Monoclinic La7YO12 from first principles

La7YO12 was built from Y2O3 (Pnma) by replacing 87.5% of the Y by La in an ordered pattern.

How was it computed?
We optimised the atoms and lattice with plane-wave HSE06 in VASP, keeping the symmetry. For comparison we relaxed it with r2SCAN (VASP) and the machine-learned potential MACE-MPA-0.

Computing times, on virtual CPUs of a shared Intel Xeon server
Method | k-points | One run
HSE06 (VASP) | 2×4×1 | 13 min on 16 CPUs
r2SCAN (VASP) | 4×7×2 | 6.4 min on 16 CPUs
MACE-MPA-0 | n/a | under 1 s on 1 CPU
One run is the wall time to compute the 20-atom cell from scratch, at fixed geometry with those k-points, plus any analysis of its bands, orbitals and charges, which differs between methods. Semilocal runs correct the energies, forces and stresses of HSE06 (VASP) for a coarse k-mesh, and a single run's time leaves them out.

The HSE06 k-mesh is coarse, which can put its gap about 0.1 eV off.

What does the calculation predict?
Property | Method and value
Band gap (eV) | HSE06 gives 3.76, r2SCAN gives 2.77
Formation energy (eV/atom) | HSE06 gives −3.501, r2SCAN gives −3.680, MACE-MPA-0 gives −3.511
Volume per atom (Å³) | HSE06 gives 15.42, r2SCAN gives 15.46, MACE-MPA-0 gives 15.72
Harmonic-mean electron mass (m_e) | r2SCAN gives 0.861

In HSE06 the gap is indirect; the conduction edge is mainly La d.

What is known of its stability?
At 0 K, MACE-MPA-0 finds it unstable, with imaginary vibration at the zone centre (down to 32i cm⁻¹). Its HSE06 energy of mixing from Y2O3 and La2O3 in the Pnma structure is +23 meV/atom.

Where are the atoms?
The crystal is monoclinic (Pm). Its primitive cell in POSCAR format:
La7YO12
1.0
6.2478 0 0.0465
0 3.5551 0
0.102 0 13.8895
O La Y
12 7 1
Direct
0.5401 0.25 0.8798
0.4557 0.75 0.1114
0.9374 0.75 0.3752
0.0696 0.25 0.6356
0.6012 0.25 0.2788
0.3853 0.75 0.7276
0.8914 0.75 0.7817
0.1099 0.25 0.2171
0.8527 0.25 0.0573
0.1543 0.75 0.9323
0.6567 0.75 0.5623
0.3419 0.25 0.4433
0.7128 0.25 0.7008
0.2859 0.75 0.3033
0.7914 0.75 0.1926
0.74 0.25 0.4391
0.2558 0.75 0.5665
0.7495 0.75 0.9405
0.2516 0.25 0.0513
0.2167 0.25 0.8034